Relaxed structures: In5Al3N4P4

Biaxial strain was applied to In5Al3N4P4 in the (0001) plane. Positive strain is tensile. Indices refer to the conventional cell of the ordered crystal (P3m1). The atoms and the rest of the lattice relaxed, so that the only stress is the imposed one.

In5Al3N4P4 (P3m1), +1% biaxial strain in the (0001) plane, relaxed in PBE (Quantum ESPRESSO):
{"group": "P3m1", "cell": {"a": 3.784, "c": 24.606}, "sites": [["Al", "1a", 0, 0, 0.12], ["Al", "1a", 0, 0, 0.6369], ["Al", "1c", "2/3", "1/3", 0.9887], ["In", "1a", 0, 0, 0.3775], ["In", "1a", 0, 0, 0.8494], ["In", "1c", "2/3", "1/3", 0.2637], ["In", "1c", "2/3", "1/3", 0.5295], ["In", "1c", "2/3", "1/3", 0.7358], ["N", "1a", 0, 0, 0.7126], ["N", "1c", "2/3", "1/3", 0.3522], ["N", "1c", "2/3", "1/3", 0.6188], ["N", "1c", "2/3", "1/3", 0.8246], ["P", "1a", 0, 0, 0.2166], ["P", "1a", 0, 0, 0.4825], ["P", "1a", 0, 0, 0.9551], ["P", "1c", "2/3", "1/3", 0.0862]]}

In5Al3N4P4 (P3m1), +2% biaxial strain in the (0001) plane, relaxed in PBE (Quantum ESPRESSO):
{"group": "P3m1", "cell": {"a": 3.822, "c": 24.438}, "sites": [["Al", "1a", 0, 0, 0.1197], ["Al", "1a", 0, 0, 0.6369], ["Al", "1c", "2/3", "1/3", 0.9882], ["In", "1a", 0, 0, 0.3774], ["In", "1a", 0, 0, 0.8487], ["In", "1c", "2/3", "1/3", 0.2634], ["In", "1c", "2/3", "1/3", 0.5292], ["In", "1c", "2/3", "1/3", 0.7351], ["N", "1a", 0, 0, 0.713], ["N", "1c", "2/3", "1/3", 0.3526], ["N", "1c", "2/3", "1/3", 0.6192], ["N", "1c", "2/3", "1/3", 0.8245], ["P", "1a", 0, 0, 0.2171], ["P", "1a", 0, 0, 0.4832], ["P", "1a", 0, 0, 0.9552], ["P", "1c", "2/3", "1/3", 0.0865]]}

In5Al3N4P4 (P3m1), +2% biaxial strain in the (0001) plane, relaxed in r2SCAN (VASP):
{"group": "P3m1", "cell": {"a": 3.797, "c": 24.187}, "sites": [["Al", "1a", 0, 0, 0.1201], ["Al", "1a", 0, 0, 0.6367], ["Al", "1c", "2/3", "1/3", 0.988], ["In", "1a", 0, 0, 0.3781], ["In", "1a", 0, 0, 0.8484], ["In", "1c", "2/3", "1/3", 0.2633], ["In", "1c", "2/3", "1/3", 0.5285], ["In", "1c", "2/3", "1/3", 0.7347], ["N", "1a", 0, 0, 0.7128], ["N", "1c", "2/3", "1/3", 0.3531], ["N", "1c", "2/3", "1/3", 0.6192], ["N", "1c", "2/3", "1/3", 0.8243], ["P", "1a", 0, 0, 0.2178], ["P", "1a", 0, 0, 0.4835], ["P", "1a", 0, 0, 0.9549], ["P", "1c", "2/3", "1/3", 0.0867]]}

In5Al3N4P4 (P3m1), +3% biaxial strain in the (0001) plane, relaxed in PBE (Quantum ESPRESSO):
{"group": "P3m1", "cell": {"a": 3.859, "c": 24.267}, "sites": [["Al", "1a", 0, 0, 0.1195], ["Al", "1a", 0, 0, 0.6369], ["Al", "1c", "2/3", "1/3", 0.9878], ["In", "1a", 0, 0, 0.3773], ["In", "1a", 0, 0, 0.848], ["In", "1c", "2/3", "1/3", 0.2628], ["In", "1c", "2/3", "1/3", 0.5289], ["In", "1c", "2/3", "1/3", 0.7345], ["N", "1a", 0, 0, 0.7134], ["N", "1c", "2/3", "1/3", 0.353], ["N", "1c", "2/3", "1/3", 0.6196], ["N", "1c", "2/3", "1/3", 0.8244], ["P", "1a", 0, 0, 0.2177], ["P", "1a", 0, 0, 0.4839], ["P", "1a", 0, 0, 0.9554], ["P", "1c", "2/3", "1/3", 0.0869]]}

In5Al3N4P4 (P3m1), +3% biaxial strain in the (0001) plane, other dimensions held, relaxed in PBE (Quantum ESPRESSO):
{"group": "P3m1", "cell": {"a": 3.859, "c": 24.757}, "sites": [["Al", "1a", 0, 0, 0.12], ["Al", "1a", 0, 0, 0.6372], ["Al", "1c", "2/3", "1/3", 0.9885], ["In", "1a", 0, 0, 0.3773], ["In", "1a", 0, 0, 0.8488], ["In", "1c", "2/3", "1/3", 0.2632], ["In", "1c", "2/3", "1/3", 0.5293], ["In", "1c", "2/3", "1/3", 0.7352], ["N", "1a", 0, 0, 0.7126], ["N", "1c", "2/3", "1/3", 0.3521], ["N", "1c", "2/3", "1/3", 0.6187], ["N", "1c", "2/3", "1/3", 0.8241], ["P", "1a", 0, 0, 0.2173], ["P", "1a", 0, 0, 0.4834], ["P", "1a", 0, 0, 0.9555], ["P", "1c", "2/3", "1/3", 0.0867]]}
